VNbMoP3 (P3m1)

This crystal was modelled from TaNbMoP3 (P3m1; itself made from MoP by substitution) by replacing Ta by V.

How was it computed?
PBEsol: plane-wave DFT, gave the structure
PET-OMat-S: machine-learned potential, relaxed for itself

Computing times, on virtual CPUs of a shared Intel Xeon (Granite Rapids) server
Method | k-points | One run
PBEsol | 14×14×4 | 65 s on 1 CPU
PET-OMat-S | n/a | under 1 s on 1 CPU
One run is the wall time to compute the 6-atom cell from scratch, at fixed geometry with those k-points, plus any analysis of its bands, orbitals and charges, which differs between methods.

The formation energy's elemental references include orthorhombic P. The plasma energy is the unscreened one, from the bands' slopes on the Fermi surface, which was sampled on a fine grid of its own, and not on the k-mesh. It is not the plasmon's energy, which is shifted by transitions between bands. Among metals that have been measured, Drude fits to optical data mostly come within 10% of such values for simple and noble metals. They are up to about 40% lower for transition metals and their compounds, and lower still for strongly correlated ones. The mean over directions is a root mean square. The resistivity is only the part that phonons cause in a perfect, ordered crystal, by the Boltzmann equation with harmonic phonons and no thermal expansion. In tests, half of 39 compounds measured 1.2 to 2 times PBEsol's, in part from their defects. A third measured more, carbides often several times as much, and a few somewhat less. The mean over directions is the inverse of the mean conductivity, and is near a polycrystal's value.

Where are the atoms?
The crystal is trigonal (P3m1). Its primitive cell in POSCAR format:
VNbMoP3
1.0
3.2033 0 0
-1.6016 2.7741 0
0 0 9.5991
P Nb Mo V
3 1 1 1
Direct
0.3333 0.6667 0.1594
0.3333 0.6667 0.4924
0.3333 0.6667 0.8471
0 0 0.6696
0 0 0.3275
0 0 0.004

What does the calculation predict?
Property | Method and value
Formation energy (eV/atom) | PBEsol gives −0.919, PET-OMat-S gives −0.809
Volume per atom (Å³) | PBEsol gives 14.22, PET-OMat-S gives 14.68
Resistivity from phonons at 300 K (mean over directions), in μΩ cm | PBEsol gives 23.5
Drude plasma energy (mean over directions), in eV | PBEsol gives 3.33

It has no band gap in PBEsol, and the states at the Fermi level are mainly V d, Mo d and Nb d.

What is known of its stability?
At 0 K, PBEsol finds no imaginary vibration in a supercell of 108 atoms.